Relaxed structures: MgCuAl2

One point defect at a time was put into MgCuAl2: Mg vacancy; Al vacancy. The perfect cell has 32 atoms. Its lattice was held, and the atoms relaxed.

A neutral Mg vacancy in MgCuAl2 (Cmcm), 32-atom cell, relaxed in r2SCAN:
{"group": "Fmm2", "cell": {"a": 7.99, "b": 14.072, "c": 18.462}, "sites": [["Al", "8c", 0, 0.0956, 0.0491], ["Al", "8c", 0, 0.0977, 0.5527], ["Al", "8c", 0, 0.1526, 0.1971], ["Al", "8c", 0, 0.1529, 0.6988], ["Al", "16e", 0.2463, 0.1511, 0.9472], ["Al", "16e", 0.2483, 0.0968, 0.8033], ["Cu", "4a", 0, 0, 0.2646], ["Cu", "4a", 0, 0, 0.7648], ["Cu", "8b", 0.25, 0.25, 0.2347], ["Cu", "8c", 0, 0.2499, 0.4851], ["Cu", "8d", 0.2468, 0, 0.5165], ["Mg", "4a", 0, 0, 0.4079], ["Mg", "8b", 0.25, 0.25, 0.0919], ["Mg", "8c", 0, 0.2487, 0.3429], ["Mg", "8d", 0.2489, 0, 0.1578]]}

A neutral Mg vacancy in MgCuAl2 (Cmcm), 32-atom cell, relaxed in PBEsol:
{"group": "Fmm2", "cell": {"a": 7.96, "b": 14.094, "c": 18.456}, "sites": [["Al", "8c", 0, 0.0958, 0.7994], ["Al", "8c", 0, 0.0979, 0.3031], ["Al", "8c", 0, 0.1523, 0.9468], ["Al", "8c", 0, 0.1527, 0.4483], ["Al", "16e", 0.2455, 0.1507, 0.6969], ["Al", "16e", 0.2476, 0.0969, 0.5536], ["Cu", "4a", 0, 0, 0.0144], ["Cu", "4a", 0, 0, 0.5145], ["Cu", "8b", 0.25, 0.25, 0.4852], ["Cu", "8c", 0, 0.2496, 0.2354], ["Cu", "8d", 0.2467, 0, 0.2661], ["Mg", "4a", 0, 0, 0.1576], ["Mg", "8b", 0.25, 0.25, 0.3423], ["Mg", "8c", 0, 0.2485, 0.0931], ["Mg", "8d", 0.2489, 0, 0.9074]]}
